Relaxed structures: LaSeCl

In LaSeCl, every Cl atom was replaced by Br or I. Each began in the structure of LaSeCl, and the atoms and the lattice relaxed within its symmetry.

LaSeCl (Pnma), relaxed in HSE06 (VASP):
{"group": "Pnma", "cell": {"a": 7.619, "b": 4.348, "c": 9.109}, "sites": [["Cl", "4c", 0.1347, 0.25, 0.5601], ["La", "4c", 0.2409, 0.25, 0.8689], ["Se", "4c", 0.0415, 0.25, 0.1713]]}

LaSeCl (Pnma), relaxed in PBEsol (VASP):
{"group": "Pnma", "cell": {"a": 7.523, "b": 4.298, "c": 9.008}, "sites": [["Cl", "4c", 0.1348, 0.25, 0.5602], ["La", "4c", 0.2433, 0.25, 0.868], ["Se", "4c", 0.0413, 0.25, 0.172]]}

LaSeBr (Pnma), relaxed in HSE06 (VASP):
{"group": "Pnma", "cell": {"a": 7.788, "b": 4.483, "c": 9.481}, "sites": [["Br", "4c", 0.1346, 0.25, 0.5657], ["La", "4c", 0.223, 0.25, 0.8765], ["Se", "4c", 0.0354, 0.25, 0.1678]]}

LaSeBr (Pnma), relaxed in PBEsol (VASP):
{"group": "Pnma", "cell": {"a": 7.675, "b": 4.398, "c": 9.389}, "sites": [["Br", "4c", 0.1359, 0.25, 0.5632], ["La", "4c", 0.2288, 0.25, 0.8709], ["Se", "4c", 0.0385, 0.25, 0.1709]]}

LaSeBr (Pnma), relaxed in r2SCAN (VASP):
{"group": "Pnma", "cell": {"a": 7.822, "b": 4.498, "c": 9.503}, "sites": [["Br", "4c", 0.135, 0.25, 0.5651], ["La", "4c", 0.2225, 0.25, 0.8762], ["Se", "4c", 0.0349, 0.25, 0.168]]}

LaSeI (Pnma), relaxed in HSE06 (VASP) (doubtful: the result may have an error that comes from the set-up or the analysis):
{"group": "Pnma", "cell": {"a": 8.012, "b": 4.577, "c": 14.543}, "sites": [["I", "4c", 0.0789, 0.25, 0.6237], ["La", "4c", 0.2215, 0.25, 0.9964], ["Se", "4c", 0.087, 0.75, 0.8998]]}

LaSeI (Pnma), relaxed in PBEsol (VASP) (doubtful: the result may have an error that comes from the set-up or the analysis):
{"group": "Pnma", "cell": {"a": 7.866, "b": 4.525, "c": 13.449}, "sites": [["I", "4c", 0.0782, 0.25, 0.6344], ["La", "4c", 0.2249, 0.25, 0.9976], ["Se", "4c", 0.0891, 0.75, 0.8927]]}

LaSeI (Pnma), relaxed in r2SCAN (VASP) (doubtful: the result may have an error that comes from the set-up or the analysis):
{"group": "Pnma", "cell": {"a": 7.995, "b": 4.59, "c": 13.875}, "sites": [["I", "4c", 0.0793, 0.25, 0.6311], ["La", "4c", 0.2229, 0.25, 0.9962], ["Se", "4c", 0.0874, 0.75, 0.8949]]}

LaSeBr (Pnma), held on the lattice of LaSeCl, relaxed in HSE06 (VASP):
{"group": "Pnma", "cell": {"a": 7.616, "b": 4.346, "c": 9.107}, "sites": [["Br", "4c", 0.1346, 0.25, 0.561], ["La", "4c", 0.229, 0.25, 0.8701], ["Se", "4c", 0.0428, 0.25, 0.1727]]}

LaSeBr (Pnma), held on the lattice of LaSeCl, relaxed in PBEsol (VASP):
{"group": "Pnma", "cell": {"a": 7.523, "b": 4.298, "c": 9.008}, "sites": [["Br", "4c", 0.1346, 0.25, 0.5606], ["La", "4c", 0.231, 0.25, 0.869], ["Se", "4c", 0.043, 0.25, 0.1739]]}

LaSeBr (Pnma), held on the lattice of LaSeCl, relaxed in r2SCAN (VASP):
{"group": "Pnma", "cell": {"a": 7.641, "b": 4.364, "c": 9.137}, "sites": [["Br", "4c", 0.135, 0.25, 0.5609], ["La", "4c", 0.2292, 0.25, 0.87], ["Se", "4c", 0.0415, 0.25, 0.1724]]}
